Relaxed structures: PbSe2

In PbSe2, one Pb atom in 8 was replaced by Be, Er or Lu. All runs used one cell of 24 atoms, in which the atoms and the lattice relaxed.

PbSe2 (I4/mcm), relaxed in LDA (GPAW):
{"group": "I4/mcm", "cell": {"a": 6.32, "c": 7.603}, "sites": [["Pb", "4a", 0, 0, 0.25], ["Se", "8h", 0.1331, 0.3669, 0]]}

PbSe2 (I4/mcm), relaxed in MS0 (VASP):
{"group": "I4/mcm", "cell": {"a": 6.463, "c": 7.812}, "sites": [["Pb", "4a", 0, 0, 0.25], ["Se", "8h", 0.1302, 0.3698, 0]]}

PbSe2 (I4/mcm), relaxed in HSEsol (our DFT code):
{"group": "I4/mcm", "cell": {"a": 6.372, "c": 7.712}, "sites": [["Pb", "4a", 0, 0, 0.25], ["Se", "8h", 0.1307, 0.3693, 0]]}

PbSe2 (I4/mcm), relaxed in AM05 (SIESTA):
{"group": "I4/mcm", "cell": {"a": 6.409, "c": 7.84}, "sites": [["Pb", "4a", 0, 0, 0.25], ["Se", "8h", 0.1342, 0.3658, 0]]}

Be substituting for Pb in PbSe2 (I4/mcm), 1 in 8, relaxed in PBEsol (our DFT code):
24
Lattice="6.2952 -6.2952 0.001 -6.3785 -6.3785 0 6.3363 0.0423 -7.6621" pbc="T T T"
Se 7.065 -10.373 -7.63
Se 2.245 -7.163 -7.582
Se 3.984 -5.529 -7.577
Se 7.022 -3.978 -7.649
Pb 2.948 -9.503 -5.796
Pb 6.23 -6.463 -5.79
Pb -0.212 -6.4 -5.709
Pb 3.127 -3.304 -5.703
Se 0.722 -8.646 -3.922
Se 8.552 -5.481 -3.868
Se 5.467 -4.006 -3.916
Se 4.039 -7.259 -3.805
Se 2.273 -5.608 -3.849
Se 0.706 -2.469 -3.687
Se -2.271 -7.028 -3.633
Se -0.638 -4.504 -3.282
Pb 2.972 -9.617 -1.918
Pb 6.238 -6.351 -1.918
Be 0.972 -5.322 -1.918
Pb 3.318 -2.975 -1.918
Se 1.789 -6.931 -0.554
Se -0.735 -8.565 -0.204
Se 3.825 -5.587 -0.15
Se -0.965 -2.255 -0.031

Be substituting for Pb in PbSe2 (I4/mcm), 1 in 8, relaxed in r2SCAN (VASP):
24
Lattice="6.4231 -6.4231 0.0115 -6.5265 -6.5265 0 6.4678 0.0587 -7.7191" pbc="T T T"
Se 7.191 -10.586 -7.678
Se 7.209 -3.985 -7.703
Se 2.338 -7.304 -7.637
Se 4.02 -5.626 -7.642
Pb 6.332 -6.544 -5.933
Pb 2.983 -9.711 -5.843
Pb 3.176 -3.377 -5.733
Pb -0.185 -6.554 -5.643
Se 0.734 -8.867 -3.934
Se 4.088 -7.355 -3.853
Se 2.375 -5.677 -3.873
Se 8.723 -5.592 -3.887
Se 5.582 -4.022 -3.939
Se -2.489 -7.289 -3.848
Se 0.713 -2.553 -3.717
Se -0.602 -4.528 -3.264
Pb 2.968 -9.874 -1.923
Pb 6.285 -6.556 -1.923
Be 1.031 -5.387 -1.928
Pb 3.461 -2.957 -1.928
Se 1.89 -7.02 -0.593
Se 3.866 -5.705 -0.14
Se -0.871 -8.907 -0.009
Se -0.937 -2.33 -0.004

Be substituting for Pb in PbSe2 (I4/mcm), 1 in 8, relaxed in HSE06 (our DFT code):
24
Lattice="6.3973 -6.3973 0.0339 -6.5054 -6.5054 0 6.4307 0.0747 -7.739" pbc="T T T"
Se 7.148 -10.545 -7.671
Se 5.53 -8.84 -7.692
Se 3.992 -5.583 -7.658
Se 7.19 -3.921 -7.725
Se 2.327 -7.262 -7.641
Pb 6.293 -6.493 -5.97
Pb 2.966 -9.662 -5.851
Pb 3.154 -3.345 -5.739
Pb -0.182 -6.524 -5.62
Se 0.728 -8.824 -3.932
Se 2.39 -5.626 -3.864
Se 8.668 -5.56 -3.884
Se 5.555 -3.984 -3.948
Se 3.976 -0.781 -3.898
Se 4.067 -7.315 -3.842
Se 0.705 -2.574 -3.709
Se -0.607 -4.519 -3.236
Pb 2.951 -9.832 -1.908
Pb 6.261 -6.522 -1.908
Be 1.04 -5.346 -1.925
Pb 3.44 -2.945 -1.925
Se 1.867 -6.993 -0.614
Se 3.812 -5.681 -0.141
Se -0.929 -2.318 -0.008

Be substituting for Pb in PbSe2 (I4/mcm), 1 in 8, relaxed in HSEsol (our DFT code):
24
Lattice="6.3143 -6.3143 0.0095 -6.4143 -6.4143 0 6.3585 0.0558 -7.6097" pbc="T T T"
Se 7.062 -10.425 -7.565
Se 7.114 -3.912 -7.593
Se 2.298 -7.179 -7.52
Se 3.964 -5.518 -7.541
Pb 6.235 -6.427 -5.841
Pb 2.987 -9.536 -5.747
Pb 3.133 -3.267 -5.666
Pb -0.172 -6.433 -5.572
Se 0.737 -8.705 -3.873
Se 5.49 -3.957 -3.894
Se -2.446 -7.185 -3.784
Se 4.015 -7.233 -3.785
Se 2.343 -5.554 -3.82
Se 8.558 -5.507 -3.839
Se 0.682 -2.527 -3.669
Se -0.637 -4.465 -3.216
Pb 2.945 -9.679 -1.897
Pb 6.22 -6.404 -1.897
Be 1.001 -5.309 -1.902
Pb 3.361 -2.949 -1.902
Se 1.845 -6.947 -0.588
Se 3.783 -5.628 -0.134
Se -0.874 -8.756 -0.019
Se -0.923 -2.295 -0.019

Er substituting for Pb in PbSe2 (I4/mcm), 1 in 8, spin-polarized, relaxed in PBEsol (our DFT code):
{"group": "I422", "cell": {"a": 8.987, "c": 15.33}, "sites": [["Er", "2b", 0, 0, 0.5], ["Pb", "2a", 0, 0, 0], ["Pb", "4c", 0, 0.5, 0], ["Pb", "4d", 0, 0.5, 0.25], ["Pb", "4e", 0, 0, 0.2465], ["Se", "16k", 0.1155, 0.2508, 0.8763], ["Se", "16k", 0.1168, 0.2335, 0.3795]]}

Er substituting for Pb in PbSe2 (I4/mcm), 1 in 8, spin-polarized, relaxed in r2SCAN (VASP):
{"group": "I422", "cell": {"a": 9.152, "c": 15.41}, "sites": [["Er", "2b", 0, 0, 0.5], ["Pb", "2a", 0, 0, 0], ["Pb", "4c", 0, 0.5, 0], ["Pb", "4d", 0, 0.5, 0.25], ["Pb", "4e", 0, 0, 0.2458], ["Se", "16k", 0.1183, 0.2528, 0.8768], ["Se", "16k", 0.1193, 0.2335, 0.3795]]}

Lu substituting for Pb in PbSe2 (I4/mcm), 1 in 8, relaxed in PBEsol (our DFT code):
{"group": "I422", "cell": {"a": 9.006, "c": 15.201}, "sites": [["Lu", "2b", 0, 0, 0.5], ["Pb", "2a", 0, 0, 0], ["Pb", "4c", 0, 0.5, 0], ["Pb", "4d", 0, 0.5, 0.25], ["Pb", "4e", 0, 0, 0.2445], ["Se", "16k", 0.1147, 0.2289, 0.3815], ["Se", "16k", 0.1169, 0.2513, 0.8773]]}

Lu substituting for Pb in PbSe2 (I4/mcm), 1 in 8, relaxed in LDA (GPAW):
{"group": "I422", "cell": {"a": 8.918, "c": 14.997}, "sites": [["Lu", "2b", 0, 0, 0.5], ["Pb", "2a", 0, 0, 0], ["Pb", "4c", 0, 0.5, 0], ["Pb", "4d", 0, 0.5, 0.25], ["Pb", "4e", 0, 0, 0.2447], ["Se", "16k", 0.1135, 0.2295, 0.3817], ["Se", "16k", 0.1162, 0.2509, 0.8771]]}

Lu substituting for Pb in PbSe2 (I4/mcm), 1 in 8, relaxed in MS0 (VASP):
{"group": "I422", "cell": {"a": 9.143, "c": 15.294}, "sites": [["Lu", "2b", 0, 0, 0.5], ["Pb", "2a", 0, 0, 0], ["Pb", "4c", 0, 0.5, 0], ["Pb", "4d", 0, 0.5, 0.25], ["Pb", "4e", 0, 0, 0.244], ["Se", "16k", 0.1179, 0.2273, 0.3811], ["Se", "16k", 0.119, 0.2538, 0.8777]]}

Lu substituting for Pb in PbSe2 (I4/mcm), 1 in 8, relaxed in r2SCAN (VASP):
{"group": "I422", "cell": {"a": 9.151, "c": 15.323}, "sites": [["Lu", "2b", 0, 0, 0.5], ["Pb", "2a", 0, 0, 0], ["Pb", "4c", 0, 0.5, 0], ["Pb", "4d", 0, 0.5, 0.25], ["Pb", "4e", 0, 0, 0.2449], ["Se", "16k", 0.1178, 0.2298, 0.3811], ["Se", "16k", 0.119, 0.2531, 0.8774]]}

Lu substituting for Pb in PbSe2 (I4/mcm), 1 in 8, relaxed in AM05 (SIESTA):
{"group": "I422", "cell": {"a": 9.046, "c": 15.414}, "sites": [["Lu", "2b", 0, 0, 0.5], ["Pb", "2a", 0, 0, 0], ["Pb", "4c", 0, 0.5, 0], ["Pb", "4d", 0, 0.5, 0.25], ["Pb", "4e", 0, 0, 0.2447], ["Se", "16k", 0.1131, 0.2519, 0.8772], ["Se", "16k", 0.1138, 0.2272, 0.382]]}
